Relaxed structures: CaCN2

A uniaxial stress strained CaCN2 along [11-20]. Positive strain is tensile. The atoms and the rest of the lattice relaxed, so that the only stress is the imposed one.

CaCN2 (R-3m), relaxed in PBE (VASP):
{"group": "R-3m", "cell": {"a": 3.722, "c": 14.869}, "sites": [["C", "3b", 0, 0, 0.5], ["Ca", "3a", 0, 0, 0], ["N", "6c", 0, 0, 0.4168]]}

CaCN2 (R-3m), relaxed in SCAN (VASP):
{"group": "R-3m", "cell": {"a": 3.666, "c": 14.805}, "sites": [["C", "3b", 0, 0, 0.5], ["Ca", "3a", 0, 0, 0], ["N", "6c", 0, 0, 0.4172]]}

CaCN2 (R-3m), -2.4% uniaxial strain along [11-20], relaxed in PBE (VASP):
{"group": "C2/m", "cell": {"a": 6.489, "b": 3.632, "c": 5.454, "beta": 114.09}, "sites": [["C", "2d", 0, 0.5, 0.5], ["Ca", "2a", 0, 0, 0], ["N", "4i", 0.0825, 0.5, 0.7483]]}

CaCN2 (R-3m), -2.4% uniaxial strain along [11-20], relaxed in SCAN (VASP):
{"group": "C2/m", "cell": {"a": 6.397, "b": 3.578, "c": 5.463, "beta": 114.99}, "sites": [["C", "2d", 0, 0.5, 0.5], ["Ca", "2a", 0, 0, 0], ["N", "4i", 0.0773, 0.5, 0.7471]]}

CaCN2 (R-3m), -1.2% uniaxial strain along [11-20], relaxed in PBE (VASP):
{"group": "C2/m", "cell": {"a": 6.468, "b": 3.677, "c": 5.428, "beta": 113.77}, "sites": [["C", "2d", 0, 0.5, 0.5], ["Ca", "2a", 0, 0, 0], ["N", "4i", 0.0828, 0.5, 0.7489]]}

CaCN2 (R-3m), -1.2% uniaxial strain along [11-20], relaxed in SCAN (VASP):
{"group": "C2/m", "cell": {"a": 6.375, "b": 3.622, "c": 5.435, "beta": 114.6}, "sites": [["C", "2d", 0, 0.5, 0.5], ["Ca", "2a", 0, 0, 0], ["N", "4i", 0.0776, 0.5, 0.7478]]}

CaCN2 (R-3m), +1.2% uniaxial strain along [11-20], relaxed in PBE (VASP):
{"group": "C2/m", "cell": {"a": 6.424, "b": 3.766, "c": 5.376, "beta": 113.09}, "sites": [["C", "2d", 0, 0.5, 0.5], ["Ca", "2a", 0, 0, 0], ["N", "4i", 0.0837, 0.5, 0.7501]]}

CaCN2 (R-3m), +1.2% uniaxial strain along [11-20], relaxed in SCAN (VASP):
{"group": "C2/m", "cell": {"a": 6.324, "b": 3.71, "c": 5.337, "beta": 112.67}, "sites": [["C", "2d", 0, 0.5, 0.5], ["Ca", "2a", 0, 0, 0], ["N", "4i", 0.0838, 0.5, 0.7491]]}

CaCN2 (R-3m), +2.4% uniaxial strain along [11-20], relaxed in PBE (VASP):
{"group": "C2/m", "cell": {"a": 6.402, "b": 3.811, "c": 5.352, "beta": 112.75}, "sites": [["C", "2d", 0, 0.5, 0.5], ["Ca", "2a", 0, 0, 0], ["N", "4i", 0.0842, 0.5, 0.7507]]}

CaCN2 (R-3m), +2.4% uniaxial strain along [11-20], relaxed in SCAN (VASP):
{"group": "C2/m", "cell": {"a": 6.304, "b": 3.754, "c": 5.257, "beta": 111.06}, "sites": [["C", "2d", 0, 0.5, 0.5], ["Ca", "2a", 0, 0, 0], ["N", "4i", 0.0902, 0.5, 0.7493]]}

CaCN2 (R-3m), +2.4% uniaxial strain along [11-20], other dimensions held, relaxed in PBE (VASP):
{"group": "C2/m", "cell": {"a": 6.446, "b": 3.811, "c": 5.402, "beta": 113.44}, "sites": [["C", "2d", 0, 0.5, 0.5], ["Ca", "2a", 0, 0, 0], ["N", "4i", 0.082, 0.5, 0.7499]]}

CaCN2 (R-3m), +2.4% uniaxial strain along [11-20], other dimensions held, relaxed in SCAN (VASP):
{"group": "C2/m", "cell": {"a": 6.35, "b": 3.754, "c": 5.37, "beta": 113.21}, "sites": [["C", "2d", 0, 0.5, 0.5], ["Ca", "2a", 0, 0, 0], ["N", "4i", 0.0807, 0.5, 0.7488]]}
